Relaxed structures: Ti3GaC

One point defect at a time was put into Ti3GaC: Ti vacancy (site 3 of 3); Ga vacancy; Ti-on-Ga antisite. The perfect cell has 30 atoms. Its lattice was held, and the atoms relaxed.

Ti3GaC (Cmmm), relaxed in r2SCAN:
{"group": "Cmmm", "cell": {"a": 5.798, "b": 12.082, "c": 4.098}, "sites": [["C", "4i", 0, 0.1257, 0], ["Ga", "4j", 0, 0.3692, 0.5], ["Ti", "4e", 0.25, 0.25, 0], ["Ti", "4g", 0.2472, 0, 0], ["Ti", "4j", 0, 0.1273, 0.5]]}

Ti3GaC (Cmmm), relaxed in PBEsol:
{"group": "Cmmm", "cell": {"a": 5.752, "b": 11.975, "c": 4.077}, "sites": [["C", "4i", 0, 0.1252, 0], ["Ga", "4j", 0, 0.3693, 0.5], ["Ti", "4e", 0.25, 0.25, 0], ["Ti", "4g", 0.2483, 0, 0], ["Ti", "4j", 0, 0.1277, 0.5]]}

Ti3GaC (Cmmm), relaxed in r2SCAN+D3(BJ):
{"group": "Cmmm", "cell": {"a": 5.764, "b": 12.003, "c": 4.078}, "sites": [["C", "4i", 0, 0.1255, 0], ["Ga", "4j", 0, 0.3695, 0.5], ["Ti", "4e", 0.25, 0.25, 0], ["Ti", "4g", 0.2488, 0, 0], ["Ti", "4j", 0, 0.1273, 0.5]]}

A neutral Ti vacancy (site 3 of 3) in Ti3GaC (Cmmm), 30-atom cell, relaxed in r2SCAN:
29
Lattice="5.798 0 -4.0983 -2.899 -6.0409 -4.0983 -2.899 6.0409 -4.0983" pbc="T T T"
Ti 0.052 1.616 -10.276
Ti -0.063 -1.52 -10.247
Ti 1.479 -3.04 -8.352
Ti -4.393 0.018 -8.251
C 0 -1.537 -8.197
Ti -1.433 0.01 -8.218
Ti 1.433 0.01 -8.175
C 0 1.517 -8.197
Ti 1.451 3.013 -8.14
Ti -1.479 -3.04 -8.041
Ga 0.116 -4.462 -6.188
Ga 2.949 -1.558 -6.157
Ti 0.063 -1.52 -6.146
Ga -2.899 -1.443 -6.148
Ga -2.899 1.479 -6.148
Ti -0.052 1.616 -6.117
Ga 2.783 1.579 -6.107
Ga -0.05 4.483 -6.138
Ti -1.445 -3.07 -4.322
C -2.888 -4.523 -4.212
Ti 1.448 -3.028 -4.155
C -0.014 -1.518 -4.087
Ti 1.411 0.045 -4.054
Ti 4.387 0.045 -4.143
C -2.885 4.522 -4.11
Ti -1.405 0.018 -4.044
C -0.011 1.518 -3.985
Ti -1.454 2.971 -3.875
Ti 0 -1.784 -2.049

A neutral Ti vacancy (site 3 of 3) in Ti3GaC (Cmmm), 30-atom cell, relaxed in PBEsol:
29
Lattice="5.7521 0 -4.0768 -2.8761 -5.9873 -4.0768 -2.8761 5.9873 -4.0768" pbc="T T T"
Ti -0.054 -1.51 -10.194
Ti 0.055 1.603 -10.227
Ti 1.466 -3.008 -8.293
C 0 -1.515 -8.154
Ti -4.35 0.017 -8.219
Ti -1.427 0.009 -8.19
C 0 1.498 -8.154
Ti 1.427 0.009 -8.117
Ti 1.441 2.984 -8.101
Ti -1.466 -3.008 -8.014
Ga 0.106 -4.419 -6.158
Ti 0.054 -1.51 -6.114
Ga 2.921 -1.549 -6.123
Ga -2.876 -1.44 -6.115
Ga -2.876 1.471 -6.115
Ti -0.055 1.603 -6.08
Ga 2.77 1.568 -6.073
Ga -0.045 4.438 -6.107
Ti -1.434 -3.037 -4.282
C -2.868 -4.489 -4.203
Ti 1.435 -3.003 -4.129
C -0.013 -1.501 -4.067
Ti 4.346 0.036 -4.118
C -2.863 4.487 -4.087
Ti -1.402 0.017 -4.011
Ti 1.406 0.036 -4.035
C -0.008 1.498 -3.95
Ti -1.442 2.95 -3.872
Ti 0 -1.755 -2.038

A neutral Ti vacancy (site 3 of 3) in Ti3GaC (Cmmm), 30-atom cell, relaxed in r2SCAN+D3(BJ):
29
Lattice="5.7643 0 -4.0778 -2.8821 -6.0016 -4.0778 -2.8821 6.0016 -4.0778" pbc="T T T"
Ti -0.068 -1.507 -10.196
Ti 0.052 1.609 -10.23
Ti 1.471 -3.019 -8.316
C 0 -1.524 -8.156
Ti -4.358 0.017 -8.212
Ti -1.433 0.01 -8.174
C 0 1.503 -8.156
Ti 1.433 0.01 -8.137
Ti 1.443 2.993 -8.099
Ti -1.471 -3.019 -7.996
Ga 0.116 -4.44 -6.159
Ti 0.068 -1.507 -6.115
Ga 2.932 -1.545 -6.128
Ga -2.882 -1.429 -6.117
Ga -2.882 1.467 -6.117
Ti -0.052 1.609 -6.081
Ga 2.766 1.562 -6.074
Ga -0.05 4.456 -6.105
Ti -1.436 -3.051 -4.307
C -2.872 -4.497 -4.205
Ti 1.439 -3.009 -4.134
C -0.015 -1.506 -4.066
Ti 4.353 0.043 -4.129
C -2.867 4.496 -4.09
Ti -1.406 0.017 -4.022
Ti 1.411 0.043 -4.027
C -0.01 1.504 -3.951
Ti -1.446 2.951 -3.848
Ti 0 -1.773 -2.039

A neutral Ga vacancy in Ti3GaC (Cmmm), 30-atom cell, relaxed in r2SCAN:
29
Lattice="5.798 0 -4.0983 -2.899 -6.0409 -4.0983 -2.899 6.0409 -4.0983" pbc="T T T"
Ti 0.127 -1.525 -10.251
Ti 0.097 1.49 -10.244
Ti -4.366 0.029 -8.37
Ti -1.413 0.015 -8.396
C 2.88 -4.505 -8.205
C 0 -1.512 -8.197
C 0 1.53 -8.197
Ti 1.449 3.031 -8.154
Ti 1.425 -3.037 -8.054
Ti 1.413 0.015 -7.997
Ga -0.045 -4.397 -6.162
Ga 0.002 4.449 -6.157
Ga 2.897 -1.592 -6.138
Ti -0.127 -1.525 -6.142
Ga -2.899 1.404 -6.148
Ti -0.097 1.49 -6.149
Ga 2.944 1.644 -6.133
Ti -1.473 2.98 -4.189
Ti 1.474 3.004 -4.241
Ti 1.45 -3.01 -4.141
C -0.039 -1.516 -4.101
Ti 1.424 -0.005 -4.101
Ti 4.374 -0.005 -4.095
C 0.019 1.536 -4.09
C -2.86 4.525 -4.096
Ti -1.426 -3.061 -4.008
Ti -1.432 0.029 -3.925
Ti 0 -1.563 -2.049
Ti 0 1.664 -2.049

A neutral Ga vacancy in Ti3GaC (Cmmm), 30-atom cell, relaxed in PBEsol:
29
Lattice="5.7521 0 -4.0768 -2.8761 -5.9873 -4.0768 -2.8761 5.9873 -4.0768" pbc="T T T"
Ti 0.118 -1.523 -10.196
Ti 0.084 1.487 -10.191
Ti -4.329 0.025 -8.31
Ti -1.411 0.013 -8.33
C 2.859 -4.474 -8.162
C 0 -1.493 -8.154
C 0 1.51 -8.154
Ti 1.44 3.001 -8.118
Ti 1.417 -3.007 -8.025
Ti 1.411 0.013 -7.977
Ga -0.04 -4.368 -6.13
Ga 2.87 -1.574 -6.104
Ti -0.118 -1.523 -6.111
Ga -2.876 1.408 -6.115
Ti -0.084 1.487 -6.116
Ga 2.916 1.619 -6.1
Ga 0.006 4.414 -6.127
Ti -1.457 2.959 -4.163
Ti 1.459 2.98 -4.205
Ti 1.436 -2.986 -4.113
C -0.033 -1.497 -4.079
Ti 1.42 -0.006 -4.079
Ti 4.332 -0.006 -4.075
C 0.017 1.514 -4.069
C -2.843 4.49 -4.074
Ti -1.419 -3.028 -3.991
Ti -1.423 0.025 -3.92
Ti 0 -1.56 -2.038
Ti 0 1.665 -2.038

A neutral Ga vacancy in Ti3GaC (Cmmm), 30-atom cell, relaxed in r2SCAN+D3(BJ):
29
Lattice="5.7643 0 -4.0778 -2.8821 -6.0016 -4.0778 -2.8821 6.0016 -4.0778" pbc="T T T"
Ti 0.147 -1.514 -10.2
Ti 0.102 1.479 -10.193
Ti -1.413 0.014 -8.363
Ti -4.33 0.03 -8.337
C 2.862 -4.479 -8.165
C 0 -1.499 -8.156
C 0 1.518 -8.156
Ti 1.445 3.009 -8.11
Ti 1.418 -3.015 -8.006
Ti 1.413 0.014 -7.948
Ga -0.045 -4.372 -6.134
Ga 2.88 -1.58 -6.1
Ti -0.147 -1.514 -6.112
Ga -2.882 1.377 -6.117
Ti -0.102 1.479 -6.118
Ga 2.927 1.63 -6.1
Ga 0.002 4.421 -6.133
Ti -1.46 2.964 -4.172
Ti 1.464 2.987 -4.227
Ti 1.437 -2.993 -4.124
C -0.039 -1.502 -4.081
Ti 1.423 -0.005 -4.079
Ti 4.341 -0.005 -4.076
C 0.02 1.522 -4.069
C -2.844 4.499 -4.075
Ti -1.422 -3.038 -3.984
Ti -1.435 0.03 -3.896
Ti 0 -1.558 -2.039
Ti 0 1.671 -2.039

A neutral Ti-on-Ga antisite in Ti3GaC (Cmmm), 30-atom cell, relaxed in r2SCAN:
30
Lattice="5.798 0 -4.0983 -2.899 -6.0409 -4.0983 -2.899 6.0409 -4.0983" pbc="T T T"
Ti 0.059 -1.545 -10.254
Ti 0.09 1.472 -10.246
Ti -4.354 0.001 -8.357
Ti -1.444 -0.013 -8.34
C 2.902 -4.524 -8.192
C 0 -1.516 -8.197
C 0 1.506 -8.197
C 2.885 4.518 -8.211
Ti 1.454 -3.019 -8.147
Ti 1.444 -0.013 -8.053
Ti 1.45 2.996 -8.149
Ga 0.003 -4.434 -6.177
Ga -0.003 4.423 -6.178
Ga 2.902 -1.618 -6.117
Ti -0.059 -1.545 -6.139
Ti -2.899 -1.274 -6.148
Ga -2.899 1.493 -6.148
Ti -0.09 1.472 -6.147
Ga 2.896 1.606 -6.118
Ti -1.455 -3.017 -4.096
Ti 1.449 -3.045 -4.146
C 0.014 -1.523 -4.084
Ti 1.424 0.003 -4.079
Ti 4.374 0.003 -4.118
C -0.003 1.517 -4.103
Ti -1.444 3.024 -4.101
Ti 1.445 3.022 -4.148
Ti -1.444 0.001 -3.938
Ti 0 -1.634 -2.049
Ti 0 1.662 -2.049

A neutral Ti-on-Ga antisite in Ti3GaC (Cmmm), 30-atom cell, relaxed in PBEsol:
30
Lattice="5.7521 0 -4.0768 -2.8761 -5.9873 -4.0768 -2.8761 5.9873 -4.0768" pbc="T T T"
Ti 0.064 -1.537 -10.199
Ti 0.088 1.46 -10.192
Ti -4.315 0.005 -8.318
Ti -1.439 -0.012 -8.302
C 0 -1.494 -8.154
C 0 1.485 -8.154
C 2.876 -4.49 -8.15
Ti 1.44 -2.994 -8.096
Ti 1.442 2.969 -8.11
Ti 1.439 -0.012 -8.006
Ga 0 4.384 -6.15
Ga 0.002 -4.397 -6.147
Ga 2.877 -1.603 -6.08
Ti -0.064 -1.537 -6.108
Ti -2.876 -1.263 -6.115
Ga -2.876 1.482 -6.115
Ti -0.088 1.46 -6.116
Ga 2.874 1.59 -6.084
Ti -1.442 -2.994 -4.061
Ti 1.434 -3.019 -4.121
C 0.009 -1.502 -4.065
Ti 1.42 0 -4.057
Ti 4.333 0 -4.097
C 0 1.498 -4.081
Ti -1.434 2.994 -4.092
Ti 1.436 2.994 -4.135
C -2.885 4.485 -4.088
Ti -1.437 0.005 -3.913
Ti 0 -1.62 -2.038
Ti 0 1.661 -2.038

A neutral Ti-on-Ga antisite in Ti3GaC (Cmmm), 30-atom cell, relaxed in r2SCAN+D3(BJ):
30
Lattice="5.7643 0 -4.0778 -2.8821 -6.0016 -4.0778 -2.8821 6.0016 -4.0778" pbc="T T T"
Ti 0.06 -1.535 -10.203
Ti 0.091 1.46 -10.195
Ti -4.319 0.003 -8.32
Ti -1.445 -0.012 -8.303
C 2.884 -4.498 -8.151
C 0 -1.502 -8.156
C 0 1.493 -8.156
C 2.869 4.492 -8.169
Ti 1.445 -3 -8.103
Ti 1.443 2.975 -8.108
Ti 1.445 -0.012 -8.008
Ga 0.002 -4.408 -6.149
Ga 2.884 -1.605 -6.084
Ti -0.06 -1.535 -6.109
Ti -2.882 -1.266 -6.117
Ga -2.882 1.483 -6.117
Ti -0.091 1.46 -6.117
Ga 2.88 1.594 -6.085
Ga -0.002 4.397 -6.15
Ti -1.446 -2.999 -4.071
Ti 1.439 -3.026 -4.125
C 0.013 -1.509 -4.065
Ti 1.425 0.003 -4.058
Ti 4.339 0.003 -4.098
C -0.002 1.503 -4.083
Ti -1.436 3.003 -4.084
Ti 1.437 3.002 -4.13
Ti -1.445 0.003 -3.913
Ti 0 -1.622 -2.039
Ti 0 1.655 -2.039
